Relaxed structures: YInBi2

Films of YInBi2 with (110) faces were cut to different thicknesses. Each has the bulk's composition, and bare surfaces. The in-plane lattice was held at the bulk's, and all atoms relaxed.

YInBi2 (P4/mmm), relaxed in PBEsol (GPAW):
{"group": "P4/mmm", "cell": {"a": 4.153, "c": 6.477}, "sites": [["Bi", "2h", 0.5, 0.5, 0.2413], ["In", "1b", 0, 0, 0.5], ["Y", "1a", 0, 0, 0]]}

The (110) surface of YInBi2 (P4/mmm), 5.9 Å film, relaxed in r2SCAN (VASP):
8
Lattice="6.5322 0 0 0 5.9957 0 0 0 15.9421" pbc="T T F"
Bi 1.564 0 6.298
Bi 4.968 0 6.298
Y 0 2.998 6.768
In 3.266 2.998 6.839
In 3.266 0 9.103
Y 0 0 9.174
Bi 1.564 2.998 9.644
Bi 4.968 2.998 9.644

The (110) surface of YInBi2 (P4/mmm), 5.9 Å film, relaxed in PBEsol (GPAW):
8
Lattice="6.4755 0 0 0 5.8736 0 0 0 15.9421" pbc="T T F"
Bi 1.574 0 6.311
Bi 4.902 0 6.311
Y 0 2.937 6.787
In 3.238 2.937 6.826
In 3.238 0 9.116
Y 0 0 9.155
Bi 1.574 2.937 9.631
Bi 4.902 2.937 9.631

The (110) surface of YInBi2 (P4/mmm), 8.8 Å film, relaxed in r2SCAN (VASP):
12
Lattice="6.5322 0 0 0 5.9957 0 0 0 18.8843" pbc="T T F"
In 3.266 2.998 6.397
Bi 1.536 0 6.451
Bi 4.996 0 6.451
Y 0 2.998 6.659
Y 0 0 9.442
In 3.266 0 9.442
Bi 1.593 2.998 9.442
Bi 4.939 2.998 9.442
Y 0 2.998 12.225
Bi 1.536 0 12.433
Bi 4.996 0 12.433
In 3.266 2.998 12.487

The (110) surface of YInBi2 (P4/mmm), 8.8 Å film, relaxed in PBEsol (GPAW):
12
Lattice="6.4755 0 0 0 5.8736 0 0 0 18.8843" pbc="T T F"
Bi 1.557 0 6.503
Bi 4.918 0 6.503
In 3.238 2.937 6.452
Y 0 2.937 6.688
Y 0 0 9.442
In 3.238 0 9.442
Bi 1.587 2.937 9.442
Bi 4.888 2.937 9.442
Y 0 2.937 12.197
Bi 1.557 0 12.381
Bi 4.918 0 12.381
In 3.238 2.937 12.432

The (110) surface of YInBi2 (P4/mmm), 11.8 Å film, relaxed in r2SCAN (VASP):
16
Lattice="6.5322 0 0 0 5.9957 0 0 0 21.8264" pbc="T T F"
Bi 1.527 0 6.345
Bi 5.005 0 6.345
In 3.266 2.998 6.515
Y 0 2.998 6.673
In 3.266 0 9.146
Y 0 0 9.394
Bi 1.583 2.998 9.489
Bi 4.949 2.998 9.489
Bi 1.583 0 12.338
Bi 4.949 0 12.338
Y 0 2.998 12.433
In 3.266 2.998 12.68
Y 0 0 15.154
In 3.266 0 15.311
Bi 1.527 2.998 15.481
Bi 5.005 2.998 15.481

The (110) surface of YInBi2 (P4/mmm), 11.8 Å film, relaxed in PBEsol (GPAW):
16
Lattice="6.4755 0 0 0 5.8736 0 0 0 21.8264" pbc="T T F"
Bi 1.546 0 6.411
Bi 4.93 0 6.411
In 3.238 2.937 6.606
Y 0 2.937 6.748
In 3.238 0 9.199
Y 0 0 9.401
Bi 1.588 2.937 9.532
Bi 4.888 2.937 9.532
Bi 1.588 0 12.294
Bi 4.888 0 12.294
Y 0 2.937 12.426
In 3.238 2.937 12.628
Y 0 0 15.079
In 3.238 0 15.221
Bi 1.546 2.937 15.416
Bi 4.93 2.937 15.416
